Relaxed structures: AgAlTe2

In AgAlTe2, one Ag atom in 8 was replaced by Zn, Cd or Pb. All runs used one cell of 32 atoms, in which the atoms and the lattice relaxed.

Zn substituting for Ag in AgAlTe2 (I-42d), 1 in 8, relaxed in r2SCAN:
{"group": "I-4", "cell": {"a": 9.047, "c": 24.062}, "sites": [["Ag", "2a", 0, 0, 0], ["Ag", "2c", 0, 0.5, 0.25], ["Ag", "2d", 0, 0.5, 0.75], ["Ag", "8g", 0.248, 0.7517, 0.3764], ["Al", "4e", 0, 0, 0.2484], ["Al", "4f", 0, 0.5, 0.0003], ["Al", "8g", 0.247, 0.7499, 0.6253], ["Te", "8g", 0.0095, 0.7616, 0.6883], ["Te", "8g", 0.0106, 0.7589, 0.1862], ["Te", "8g", 0.0118, 0.2612, 0.9374], ["Te", "8g", 0.0124, 0.2531, 0.4397], ["Zn", "2b", 0, 0, 0.5]]}

Zn substituting for Ag in AgAlTe2 (I-42d), 1 in 8, relaxed in PBEsol:
{"group": "I-4", "cell": {"a": 8.913, "c": 24.132}, "sites": [["Ag", "2a", 0, 0, 0], ["Ag", "2c", 0, 0.5, 0.25], ["Ag", "2d", 0, 0.5, 0.75], ["Ag", "8g", 0.2473, 0.248, 0.6236], ["Al", "4e", 0, 0, 0.248], ["Al", "4f", 0, 0.5, 0.5001], ["Al", "8g", 0.2468, 0.7495, 0.6256], ["Te", "8g", 0.0062, 0.7588, 0.6885], ["Te", "8g", 0.0068, 0.7552, 0.186], ["Te", "8g", 0.0086, 0.2578, 0.9373], ["Te", "8g", 0.0095, 0.2504, 0.4394], ["Zn", "2b", 0, 0, 0.5]]}

Cd substituting for Ag in AgAlTe2 (I-42d), 1 in 8, relaxed in r2SCAN:
{"group": "I-4", "cell": {"a": 9.085, "c": 24.228}, "sites": [["Ag", "2a", 0, 0, 0], ["Ag", "2c", 0, 0.5, 0.25], ["Ag", "2d", 0, 0.5, 0.75], ["Ag", "8g", 0.2465, 0.7501, 0.8748], ["Al", "4e", 0, 0, 0.2508], ["Al", "4f", 0, 0.5, 0.5004], ["Al", "8g", 0.247, 0.2492, 0.8735], ["Cd", "2b", 0, 0, 0.5], ["Te", "8g", 0.01, 0.7616, 0.1883], ["Te", "8g", 0.0104, 0.7599, 0.6874], ["Te", "8g", 0.0117, 0.2657, 0.4353], ["Te", "8g", 0.0123, 0.2606, 0.9378]]}

Cd substituting for Ag in AgAlTe2 (I-42d), 1 in 8, relaxed in PBEsol:
{"group": "I-4", "cell": {"a": 8.939, "c": 24.324}, "sites": [["Ag", "2a", 0, 0, 0], ["Ag", "2c", 0, 0.5, 0.25], ["Ag", "2d", 0, 0.5, 0.75], ["Ag", "8g", 0.247, 0.749, 0.8745], ["Al", "4e", 0, 0, 0.2502], ["Al", "4f", 0, 0.5, 0.5015], ["Al", "8g", 0.2466, 0.2497, 0.8733], ["Cd", "2b", 0, 0, 0.5], ["Te", "8g", 0.0064, 0.7575, 0.1879], ["Te", "8g", 0.0073, 0.7571, 0.6878], ["Te", "8g", 0.0084, 0.2634, 0.4352], ["Te", "8g", 0.0086, 0.2563, 0.9374]]}

Pb substituting for Ag in AgAlTe2 (I-42d), 1 in 8, relaxed in r2SCAN:
{"group": "I-4", "cell": {"a": 9.186, "c": 24.043}, "sites": [["Ag", "2a", 0, 0, 0], ["Ag", "2c", 0, 0.5, 0.25], ["Ag", "2d", 0, 0.5, 0.75], ["Ag", "8g", 0.2382, 0.7496, 0.8727], ["Al", "4e", 0, 0, 0.2525], ["Al", "4f", 0, 0.5, 0.5002], ["Al", "8g", 0.244, 0.2464, 0.8726], ["Pb", "2b", 0, 0, 0.5], ["Te", "8g", 0.0094, 0.282, 0.4294], ["Te", "8g", 0.0094, 0.7644, 0.1897], ["Te", "8g", 0.0121, 0.7594, 0.6869], ["Te", "8g", 0.013, 0.2611, 0.9386]]}

Pb substituting for Ag in AgAlTe2 (I-42d), 1 in 8, relaxed in PBEsol:
{"group": "I-4", "cell": {"a": 9.027, "c": 24.232}, "sites": [["Ag", "2a", 0, 0, 0], ["Ag", "2c", 0, 0.5, 0.25], ["Ag", "2d", 0, 0.5, 0.75], ["Ag", "8g", 0.2388, 0.7489, 0.8729], ["Al", "4e", 0, 0, 0.2525], ["Al", "4f", 0, 0.5, 0.5009], ["Al", "8g", 0.2428, 0.2455, 0.872], ["Pb", "2b", 0, 0, 0.5], ["Te", "8g", 0.0048, 0.7611, 0.1899], ["Te", "8g", 0.0066, 0.2813, 0.4288], ["Te", "8g", 0.0088, 0.7558, 0.6871], ["Te", "8g", 0.0094, 0.2567, 0.9383]]}
